Relaxed structures: WN2

In WN2, a fraction x of the N atoms was replaced by P. Every composition used one cell of 6 atoms with 4 of these sites, and the atoms and the lattice relaxed.

WN2 (P-6m2), relaxed in RPBE (VASP):
{"group": "P-6m2", "cell": {"a": 2.937, "c": 3.93}, "sites": [["N", "2h", "1/3", "2/3", 0.1818], ["W", "1b", 0, 0, 0.5]]}

W2PN3 (Cm), relaxed in r2SCAN (our DFT code):
{"group": "Cm", "cell": {"a": 9.785, "b": 3.017, "c": 5.264, "beta": 121.77}, "sites": [["N", "2a", 0.0841, 0, 0.0741], ["N", "2a", 0.1111, 0.5, 0.6266], ["N", "2a", 0.4032, 0.5, 0.8993], ["P", "2a", 0.4161, 0, 0.4188], ["W", "2a", 0.2342, 0.5, 0.4047], ["W", "2a", 0.2514, 0, 0.9098]]}

WPN (P3m1), relaxed in PBEsol (our DFT code):
{"group": "P3m1", "cell": {"a": 3.079, "c": 4.438}, "sites": [["N", "1c", "2/3", "1/3", 0.2028], ["P", "1c", "2/3", "1/3", 0.8237], ["W", "1b", "1/3", "2/3", 0.4735]]}

WPN (P3m1), relaxed in RPBE (VASP):
{"group": "P3m1", "cell": {"a": 3.131, "c": 4.463}, "sites": [["N", "1a", 0, 0, 0.7977], ["P", "1a", 0, 0, 0.1771], ["W", "1c", "2/3", "1/3", 0.5252]]}

WPN (P3m1), relaxed in r2SCAN (our DFT code):
{"group": "P3m1", "cell": {"a": 3.103, "c": 4.427}, "sites": [["N", "1a", 0, 0, 0.7984], ["P", "1a", 0, 0, 0.1767], ["W", "1b", "1/3", "2/3", 0.5249]]}

WPN (P3m1), relaxed in PBE (CP2K):
{"group": "P3m1", "cell": {"a": 3.111, "c": 4.451}, "sites": [["N", "1a", 0, 0, 0.7963], ["P", "1a", 0, 0, 0.1777], ["W", "1b", "1/3", "2/3", 0.526]]}

W2P3N (Cm), relaxed in r2SCAN (our DFT code):
{"group": "Cm", "cell": {"a": 10.999, "b": 3.235, "c": 5.707, "beta": 120.69}, "sites": [["N", "2a", 0.1017, 0, 0.1099], ["P", "2a", 0.1075, 0.5, 0.6041], ["P", "2a", 0.3901, 0, 0.3713], ["P", "2a", 0.4136, 0.5, 0.9229], ["W", "2a", 0.233, 0.5, 0.081], ["W", "2a", 0.2542, 0, 0.5775]]}

WP2 (P-6m2), relaxed in PBEsol (our DFT code):
{"group": "P-6m2", "cell": {"a": 3.31, "c": 5.109}, "sites": [["P", "2i", "2/3", "1/3", 0.213], ["W", "1d", "1/3", "2/3", 0.5]]}

WP2 (started in P-6m2), relaxed in r2SCAN (our DFT code):
{"group": "Amm2", "cell": {"a": 5.071, "b": 3.362, "c": 5.816}, "sites": [["P", "4c", 0.2151, 0, 0.0001], ["W", "2b", 0.5, 0, 0.6666]]}

WP2 (started in P-6m2), relaxed in PBE (CP2K):
{"group": "Amm2", "cell": {"a": 5.122, "b": 3.36, "c": 5.818}, "sites": [["P", "4c", 0.2147, 0, 0], ["W", "2b", 0.5, 0, 0.6666]]}
